Cubic FeIrMn2 from first principles

FeIrMn2 was derived from FeCoNi2 (Fm-3m; itself made from Ni3Fe by substitution) by replacing Co by Ir, then replacing Ni by Mn.

How was it computed?
The geometry is from PBE (Quantum ESPRESSO, 45 Ry cutoff) under symmetry constraints. Values from the machine-learned potential SevenNet-0 follow a separate relaxation.

Computing times, on virtual CPUs of a shared server
Method | k-points | One run
PBE (Quantum ESPRESSO) | 12×12×12 | 50 s on 8 CPUs
SevenNet-0 | n/a | under 1 s on 1 CPU
One run is the wall time to compute the 4-atom cell from scratch, at fixed geometry with those k-points, plus any analysis of its bands, orbitals and charges, which differs between methods.

The formation energy's elemental references include antiferromagnetic fcc Mn. The Fermi velocity is from interpolated bands, which at times puts it 10 to 20% too low. The density of states is a broadened average over interpolated bands, and can be 20% or more from the value at the Fermi level itself. Bulk FeIrMn2 was computed with parallel spins. At its relaxed geometry under PBE, one antiparallel start ends about 100 meV per magnetic atom higher, and no other order was tried.

Where are the atoms?
The crystal is cubic (Fm-3m). Its primitive cell in POSCAR format:
FeIrMn2
1.0
0 2.9355 2.9355
2.9355 0 2.9355
2.9355 2.9355 0
Fe Ir Mn
1 1 2
Direct
0 0 0
0.5 0.5 0.5
0.75 0.75 0.75
0.25 0.25 0.25

What is known of its stability?
At 0 K, SevenNet-0 finds no imaginary vibration in a supercell of 32 atoms.

What does the calculation predict?
Property | Method and value
Formation energy (eV/atom) | PBE gives −0.013, SevenNet-0 gives −0.084
Spin moment per atom (μB) | PBE gives 1.77
Volume per atom (Å³) | PBE gives 12.65, SevenNet-0 gives 12.97
Bulk modulus (GPa) | SevenNet-0 gives 196
Density of states at E_F (states/eV per atom) | PBE gives 0.95
Mean Fermi velocity (10⁵ m/s) | PBE gives 3.0

It has no band gap in PBE, and the states at the Fermi level are mainly Mn d, Fe d and Ir d.